Relaxed structures: SrO

In SrO, a fraction x of the O atoms was replaced by Te. Every composition used one cell of 8 atoms with 4 of these sites, and the atoms and the lattice relaxed.

Sr4TeO3 (Pm-3m), unstable to distortion according to a learned potential, relaxed in PBEsol (VASP):
{"group": "Pm-3m", "cell": {"a": 5.706}, "sites": [["O", "3c", 0, 0.5, 0.5], ["Sr", "1b", 0.5, 0.5, 0.5], ["Sr", "3d", 0, 0, 0.5], ["Te", "1a", 0, 0, 0]]}

Sr4TeO3 (Pm-3m), unstable to distortion according to a learned potential, relaxed in LDA (ABINIT):
{"group": "Pm-3m", "cell": {"a": 5.623}, "sites": [["O", "3c", 0, 0.5, 0.5], ["Sr", "1b", 0.5, 0.5, 0.5], ["Sr", "3d", 0, 0, 0.5], ["Te", "1a", 0, 0, 0]]}

Sr4TeO3 (Pm-3m), unstable to distortion according to a learned potential, relaxed in PBE (CP2K):
{"group": "Pm-3m", "cell": {"a": 5.798}, "sites": [["O", "3c", 0, 0.5, 0.5], ["Sr", "1b", 0.5, 0.5, 0.5], ["Sr", "3d", 0, 0, 0.5], ["Te", "1a", 0, 0, 0]]}

Sr2TeO (P4/mmm), relaxed in PBEsol (VASP):
{"group": "P4/mmm", "cell": {"a": 4.309, "c": 6.117}, "sites": [["O", "1d", 0.5, 0.5, 0.5], ["Sr", "1b", 0, 0, 0.5], ["Sr", "1c", 0.5, 0.5, 0], ["Te", "1a", 0, 0, 0]]}

Sr2TeO (P4/mmm), relaxed in LDA (ABINIT):
{"group": "P4/mmm", "cell": {"a": 4.248, "c": 6.029}, "sites": [["O", "1d", 0.5, 0.5, 0.5], ["Sr", "1b", 0, 0, 0.5], ["Sr", "1c", 0.5, 0.5, 0], ["Te", "1a", 0, 0, 0]]}

Sr2TeO (P4/mmm), relaxed in PBE (CP2K):
{"group": "P4/mmm", "cell": {"a": 4.383, "c": 6.215}, "sites": [["O", "1d", 0.5, 0.5, 0.5], ["Sr", "1b", 0, 0, 0.5], ["Sr", "1c", 0.5, 0.5, 0], ["Te", "1a", 0, 0, 0]]}

Sr4Te3O (Pm-3m), unstable to distortion according to a learned potential, relaxed in PBEsol (VASP):
{"group": "Pm-3m", "cell": {"a": 6.391}, "sites": [["O", "1b", 0.5, 0.5, 0.5], ["Sr", "1a", 0, 0, 0], ["Sr", "3c", 0, 0.5, 0.5], ["Te", "3d", 0, 0, 0.5]]}

Sr4Te3O (Pm-3m), unstable to distortion according to a learned potential, relaxed in LDA (ABINIT):
{"group": "Pm-3m", "cell": {"a": 6.303}, "sites": [["O", "1b", 0.5, 0.5, 0.5], ["Sr", "1a", 0, 0, 0], ["Sr", "3c", 0, 0.5, 0.5], ["Te", "3d", 0, 0, 0.5]]}

Sr4Te3O (Pm-3m), unstable to distortion according to a learned potential, relaxed in PBE (CP2K):
{"group": "Pm-3m", "cell": {"a": 6.504}, "sites": [["O", "1b", 0.5, 0.5, 0.5], ["Sr", "1a", 0, 0, 0], ["Sr", "3c", 0, 0.5, 0.5], ["Te", "3d", 0, 0, 0.5]]}
